Monoclinic Ba4In4As3P from first principles

This crystal was built from BaInP (Pnma) by replacing 75% of the P by As in an ordered pattern.

The geometry is from r2SCAN (VASP, 520 eV cutoff) under symmetry constraints. Values from PBEsol (VASP) and the machine-learned potential SevenNet-0 follow a separate relaxation.

Computing times, on virtual CPUs of a shared Intel Xeon server
Method | k-points | One run
r2SCAN (VASP) | 4×7×4 | 3.5 min on 12 CPUs
PBEsol (VASP) | 4×7×4 | 2.8 min on 8 CPUs
rMS-RPBEl (VASP) | 4×7×4 | 7.4 min on 6 CPUs
HSE06 (VASP) | 4×6×4 | 31 min on 16 CPUs
SevenNet-0 | n/a | under 1 s on 1 CPU
One run is the wall time to compute the 12-atom cell from scratch, at fixed geometry with those k-points, plus any analysis of its bands, orbitals and charges, which differs between methods. HSE06 (VASP) takes its exact exchange from every second k-point along each axis.

The formation energy's elemental references include orthorhombic P. The density of states is a broadened average over interpolated bands, and can be 20% or more from the value at the Fermi level itself. The k-mesh alone can make changes of about 3% in the density of states, so its trend here is hardly resolved.

The crystal is monoclinic (Pm). Its primitive cell in POSCAR format:
Ba4In4As3P
1.0
7.8777 0 0.0331
0 5.0627 0
0.0408 0 9.5574
As P In Ba
3 1 4 4
Direct
0.6567 0.25 0.3231
0.3428 0.75 0.6789
0.1572 0.25 0.1765
0.8416 0.75 0.82
0.9907 0.25 0.4246
0.0044 0.75 0.5802
0.515 0.75 0.9222
0.4934 0.25 0.0753
0.6352 0.25 0.6651
0.367 0.75 0.3391
0.8673 0.75 0.1582
0.1286 0.25 0.8369

At 0 K, SevenNet-0 finds no imaginary vibration in a supercell of 48 atoms.

Property | Method and value
Formation energy (eV/atom) | r2SCAN gives −0.999, PBEsol gives −0.815, SevenNet-0 gives −0.837
Volume per atom (Å³) | r2SCAN gives 31.76, PBEsol gives 30.47, SevenNet-0 gives 32.91
Bulk modulus (GPa) | SevenNet-0 gives 29
Density of states within 0.4 eV of E_F (states/eV per atom) | r2SCAN gives 0.18, PBEsol gives 0.22

It has no band gap in r2SCAN. It has none in HSE06 either.